Relaxed structures: HfTiSi2

A uniaxial stress strained HfTiSi2 along [001]. Positive strain is tensile. Indices refer to the conventional cell of the ordered crystal (P21/m). The atoms and the rest of the lattice relaxed, so that the only stress is the imposed one.

HfTiSi2 (P21/m), -0.8% uniaxial strain along [001], relaxed in PBEsol (VASP):
{"group": "P2_1/m", "cell": {"a": 5.106, "b": 3.697, "c": 6.62, "beta": 91.07}, "sites": [["Hf", "2e", 0.1297, 0.75, 0.1763], ["Si", "2e", 0.1498, 0.25, 0.4638], ["Si", "2e", 0.3624, 0.25, 0.95], ["Ti", "2e", 0.3735, 0.75, 0.6759]]}

HfTiSi2 (P21/m), -1.6% uniaxial strain along [001], relaxed in PBEsol (VASP):
{"group": "P2_1/m", "cell": {"a": 5.113, "b": 3.709, "c": 6.566, "beta": 91.11}, "sites": [["Hf", "2e", 0.1301, 0.75, 0.1756], ["Si", "2e", 0.1494, 0.25, 0.4638], ["Si", "2e", 0.3627, 0.25, 0.9498], ["Ti", "2e", 0.3735, 0.75, 0.6752]]}

HfTiSi2 (P21/m), -2.4% uniaxial strain along [001], relaxed in PBEsol (VASP):
{"group": "P2_1/m", "cell": {"a": 5.12, "b": 3.722, "c": 6.513, "beta": 91.14}, "sites": [["Hf", "2e", 0.1304, 0.75, 0.1748], ["Si", "2e", 0.149, 0.25, 0.4637], ["Si", "2e", 0.3631, 0.25, 0.9495], ["Ti", "2e", 0.3734, 0.75, 0.6744]]}

HfTiSi2 (P21/m), -2.4% uniaxial strain along [001], other dimensions held, relaxed in PBEsol (VASP):
{"group": "P2_1/m", "cell": {"a": 5.099, "b": 3.685, "c": 6.513, "beta": 91.01}, "sites": [["Hf", "2e", 0.1296, 0.75, 0.1749], ["Si", "2e", 0.1492, 0.25, 0.4638], ["Si", "2e", 0.3631, 0.25, 0.9493], ["Ti", "2e", 0.374, 0.75, 0.6744]]}
